Crystal record: Yb3PbC (Pm-3m)

This crystal was derived from Yb3InC (Pm-3m) by replacing In by Pb.

How was it computed?
VASP relaxed the cell in r2SCAN, with PBE PAW potentials (C, Yb_2, Pb_d), a 520 eV cutoff, Gaussian smearing of 0.1 eV. A copy was also relaxed with PBEsol (VASP).

Computing times, on virtual CPUs of a shared Intel Xeon server
Method | k-points | One run
r2SCAN (VASP) | 7×7×7 | 71 s on 1 CPU
PBEsol (VASP) | 7×7×7 | 36 s on 1 CPU
r2SCAN+rVV10 (VASP) | 7×7×7 | 2.4 min on 1 CPU
One run is the wall time to compute the 5-atom cell from scratch, at fixed geometry with those k-points, plus any analysis of its bands, orbitals and charges, which differs between methods.

The formation energy's elemental references include diamond-cubic C. Optical values are for the mean permittivity over polarisations, from direct transitions, broadened by 0.1 eV or more, and lack excitons, local fields and phonons. They have a k-mesh of their own (18×18×18), which can leave them a few per cent off. Free electrons have Gaussian fillings of 0.2 eV here, and an assumed damping of 0.1 eV. In tests on known metals, the reflectance of orange or red light was typically 5 points off, but up to 30 in coloured ones such as copper and gold. r2SCAN: The 4f electrons are frozen in the core as in Yb2+, so there are no 4f levels or moments. PBEsol: The 4f electrons are frozen in the core as in Yb2+, so there are no 4f levels or moments. r2SCAN (VASP): With the Yb_2 pseudopotential, volumes can be far from those in all-electron runs with the same functional: YbO's is 5% smaller and YbF2's over 10% smaller, while YbS's is 4% larger. PBEsol (VASP): With the Yb_2 pseudopotential, volumes can be far from those in all-electron runs with the same functional: YbO's is 5% smaller and YbF2's over 10% smaller, while YbS's is 4% larger.

Where are the atoms?
data_Yb3PbC
_symmetry_space_group_name_H-M 'Pm-3m'
_symmetry_Int_Tables_number 221
_cell_length_a 4.932
_cell_length_b 4.932
_cell_length_c 4.932
_cell_angle_alpha 90
_cell_angle_beta 90
_cell_angle_gamma 90
loop_
_atom_site_label
_atom_site_fract_x
_atom_site_fract_y
_atom_site_fract_z
C1 0.5 0.5 0.5
Pb1 0 0 0
Yb1 0 0.5 0.5

What does the calculation predict?
Formation energy (eV/atom): r2SCAN gives −0.355, PBEsol gives −0.191
Volume per atom (Å³): r2SCAN gives 23.99, PBEsol gives 23.33
Reflectance at 589 nm (%): r2SCAN gives 37.2, PBEsol gives 34.5
Refractive index at 589 nm: r2SCAN gives 1.43, PBEsol gives 1.72

It has no band gap in r2SCAN, and the states at the Fermi level are mainly Yb p, Yb d, C p and Pb p. In ABINIT, PBEsol gives a volume per atom of 22.85 Å³ (while in VASP it gives 23.33 Å³). All-electron PBEsol in the program Elk disagrees on the refractive index at 589 nm, giving 3.44. The hybrid HSE06 in the program VASP has no result, as it failed a test of convergence. The hybrid sX-LDA in the program VASP has no result, as it failed a test of convergence.

What is known of its stability?
At 0 K, PBEsol finds it unstable against strain.